Computed properties of ZnGa2PbN4 (Pmm2)

This crystal was derived from ZnGa2SnN4 (Pmm2; itself made from GaAlP2 by substitution) by replacing Sn by Pb.

How was it computed?
Structure relaxed by r2SCAN in our DFT code. Also run on that structure: the hybrid HSE06 (our DFT code).

Computing times, on virtual CPUs of a shared AMD EPYC server
Method | k-points | One run
r2SCAN (our DFT code) | 7×4×5 | 46 s on 1 CPU
TASK (GPAW) | 7×4×5 | not given
HSE06 (our DFT code) | 4×2×3 | 38 s on 1 CPU
HSE12 (our DFT code) | 4×2×3 | 38 s on 1 CPU
One run is the wall time to compute the 8-atom cell from scratch, at fixed geometry with those k-points, plus any analysis of its bands, orbitals and charges, which differs between methods.

Spin-orbit coupling is left out of the properties listed below, though the crystal holds Pb. For the thermal conductivity, force constants were fitted to randomly displaced supercells, with k-meshes of their own, for the phonons' Boltzmann equation with three-phonon, four-phonon and isotope scattering. The crystal is perfect, ordered and at its 0 K volume, and conduction and scattering by electrons are left out. With r2SCAN or PBEsol, half of about 90 measured crystals came within a fifth and nine in ten within a factor of 2, not counting the softest and most anharmonic, for which no value is given. Where a gap was too narrow for Born charges, long-range dipole forces are left out, which in tests changed a value by up to about 10%. A learned potential lacks long-range dipole forces, and is typically 10 to 25% from DFT.

What does the calculation predict?
Property | Method and value
Band gap (eV) | r2SCAN gives 0.00, HSE06 gives 0.40
Formation energy (eV/atom) | r2SCAN gives −0.067
Volume per atom (Å³) | r2SCAN gives 12.95
Mean lattice thermal conductivity at 300 K (W/(m K)) | r2SCAN gives 35.9

It has no band gap in r2SCAN. The hybrid HSE12 in our DFT code disagrees on the band gap, giving 0.75 eV.

What is known of its stability?
At 0 K, r2SCAN finds no imaginary vibration at the zone centre.

Where are the atoms?
The crystal is orthorhombic (Pmm2). Its primitive cell in extended XYZ format, in Å:
8
Lattice="3.3214 0 0 0 6.6319 0 0 0 4.7022" pbc="T T T"
N 1.661 5.074 3.646
N 0 0 1.15
N 1.661 1.558 3.646
N 0 3.316 0.967
Zn 1.661 0 2.299
Ga 0 5.108 0.003
Ga 0 1.524 0.003
Pb 1.661 3.316 2.394